Relaxed structures: YNiBi

In YNiBi, every Ni atom was replaced by Pd or Pt. Each began in the structure of YNiBi, and the atoms and the lattice relaxed within its symmetry.

YNiBi (F-43m), relaxed in revPBE (GPAW):
{"group": "F-43m", "cell": {"a": 6.526}, "sites": [["Bi", "4a", 0, 0, 0], ["Ni", "4c", 0.25, 0.25, 0.25], ["Y", "4b", 0, 0, 0.5]]}

YNiBi (F-43m), relaxed in LDA (SIESTA):
{"group": "F-43m", "cell": {"a": 6.335}, "sites": [["Bi", "4a", 0, 0, 0], ["Ni", "4c", 0.25, 0.25, 0.25], ["Y", "4b", 0, 0, 0.5]]}

YPdBi (F-43m), relaxed in revPBE (GPAW):
{"group": "F-43m", "cell": {"a": 6.769}, "sites": [["Bi", "4a", 0, 0, 0], ["Pd", "4c", 0.25, 0.25, 0.25], ["Y", "4b", 0, 0, 0.5]]}

YPdBi (F-43m), held on the lattice of YNiBi, relaxed in revPBE (GPAW):
{"group": "F-43m", "cell": {"a": 6.526}, "sites": [["Bi", "4a", 0, 0, 0], ["Pd", "4c", 0.25, 0.25, 0.25], ["Y", "4b", 0, 0, 0.5]]}

YPdBi (F-43m), held on the lattice of YNiBi, relaxed in r2SCAN (our DFT code):
{"group": "F-43m", "cell": {"a": 6.45}, "sites": [["Bi", "4a", 0, 0, 0], ["Pd", "4c", 0.25, 0.25, 0.25], ["Y", "4b", 0, 0, 0.5]]}
